Crystal record: MgZn2WO6 (R3)

The starting structure is a calculated one from the Alexandria database (agm004950690).

How was it computed?
Structure relaxed by PBEsol in our DFT code. Also run on that structure: G0W0@HSE06 (VASP). Relaxed separately: the machine-learned potential PET-OMat-S.

Computing times, on virtual CPUs of a shared AMD EPYC server
Method | k-points | One run
PBEsol (our DFT code) | 7×7×7 | 41 s on 1 CPU
r2SCAN (our DFT code) | 7×7×7 | 38 s on 1 CPU
LMBJ (VASP) | 7×7×7 | not given
M06-SX (VASP) | 4×4×4 | not given
HSE06 (our DFT code) | 7×7×7 | 73 s on 4 CPUs
HSE06 (VASP) | 4×4×4 | not given
G0W0@HSE06 (VASP) | 3×3×3 | not given
QSGW (VASP) | 2×2×2 | not given
RPA@r2SCAN (VASP) | n/a | not given
G0W0+BSE (VASP) | 7×7×7 | not given
PET-OMat-S | n/a | under 1 s on 1 CPU
One run is the wall time to compute the 10-atom cell from scratch, at fixed geometry with those k-points, plus any analysis of its bands, orbitals and charges, which differs between methods. The time of a method with +BSE in its name includes its semilocal bands and screening, but not the run whose gap it borrows. The RPA's time for a cell covers about twenty starts of its program, on the primitive cell and several k-meshes, which count as one run.

The G0W0@HSE06 k-mesh misses a band edge, which was reached by a step of 0.20 eV along the PBEsol bands. Spin-orbit coupling is left out of the properties listed below, though the crystal holds W.

Where are the atoms?
The crystal is trigonal (R3). Its primitive cell in POSCAR format:
MgZn2WO6
1.0
2.5831 1.4913 4.6025
-2.5831 1.4913 4.6025
0 -2.9827 4.6025
O Mg Zn W
6 1 2 1
Direct
0.1251 0.71 0.3912
0.71 0.3912 0.1251
0.3912 0.1251 0.71
0.2523 0.5977 0.8696
0.5977 0.8696 0.2523
0.8696 0.2523 0.5977
0.0011 0.0011 0.0011
0.7527 0.7527 0.7527
0.2928 0.2928 0.2928
0.5044 0.5044 0.5044

What is known of its stability?
At 0 K, PBEsol finds no imaginary vibration at the zone centre. The RPA's numerical error is about 5 meV per atom in a crystal with a clear gap and 15 in one without, or at times three times that, so it doesn't resolve smaller differences. In RPA@r2SCAN (VASP), at the PBEsol geometry and so with some strain energy, this crystal's formation energy from the elements is −2.179 eV/atom.

What does the calculation predict?
Property | Method and value
Band gap (eV) | PBEsol gives 2.64, G0W0@HSE06 gives 4.75
Formation energy (eV/atom) | PBEsol gives −2.018
Volume per atom (Å³) | PBEsol gives 10.64, PET-OMat-S gives 11.16
Bulk modulus (GPa) | PBEsol gives 152, PET-OMat-S gives 143

In PBEsol the gap is indirect; the valence edge is mainly O p; the conduction edge is mainly W d. QSGW tends to overestimate gaps. The self-consistent QSGW in the program VASP gives a band gap of 5.38 eV. Excitons were added by the Bethe-Salpeter equation (G0W0+BSE, in VASP), on PBEsol bands moved rigidly to the gap of G0W0@HSE06. In tests, such excitons' binding energies lay up to 35% above those of published calculations. The ions are held still. In a polar crystal their screening weakens the real binding, at times severalfold if it is well under 1 eV. The equation's k-mesh and limited bands can put its refractive index 5% off, or 10% near the absorption edge. Too narrow a borrowed gap puts the excitons too low by as much, and an index too high. In G0W0+BSE, the lowest direct exciton's binding energy is 0.79 eV, the lowest bright exciton's energy is 4.34 eV and the mean refractive index at 589 nm is 2.23. The binding energy counts from the smallest direct gap, and that exciton is dark or weak.